Computed properties of InAuSe (Cmme)

This crystal was derived from InCuO (Cmme; itself made from Cu2O by substitution) by replacing Cu by Au, then replacing O by Se.

How was it computed?
Structure relaxed by PBE in the program GPAW. Relaxed separately: the machine-learned potential SevenNet-0.

Computing times, on virtual CPUs of a shared server
Method | k-points | One run
PBE (GPAW) | 6×6×6 | 2.4 min on 6 CPUs
r2SCAN (VASP) | 6×6×6 | not given
SevenNet-0 | n/a | under 1 s on 1 CPU
One run is the wall time to compute the 6-atom cell from scratch, at fixed geometry with those k-points, plus any analysis of its bands, orbitals and charges, which differs between methods.

The cell's proportions changed by 39% as it relaxed. A machine-learned potential finds that this structure, once disturbed, distorts and gains at least 131 meV per atom. The density of states is a broadened average over interpolated bands, and can be 20% or more from the value at the Fermi level itself.

Where are the atoms?
The crystal is orthorhombic (Cmme). Its primitive cell in POSCAR format:
InAuSe
1.0
2.4933 -5.6994 0
6.1613 -0.8593 0
0 0 6.3074
Se Au In
2 2 2
Direct
0.25 0.75 0.194
0.75 0.25 0.806
0.5 0.5 0.5
0 0 0.5
0 0.5 0
0.5 0 0

What does the calculation predict?
Method | Formation energy (eV/atom) | Volume per atom (Å³) | Density of states at E_F (states/eV per atom)
PBE | −0.049 | 34.66 | 0.20
SevenNet-0 | −0.105 | 33.69 | n/a

It has no band gap in PBE, and the states at the Fermi level are mainly Se p and Au d. Local-orbital PBE+D3(BJ) in the program CP2K disagrees on the formation energy, giving 0.120 eV/atom. Local-orbital LDA in the program SIESTA has no result, as it relaxes the crystal to another structure.

What is known of its stability?
At 0 K, SevenNet-0 finds it unstable, with imaginary vibration at the zone centre (down to 35i cm⁻¹).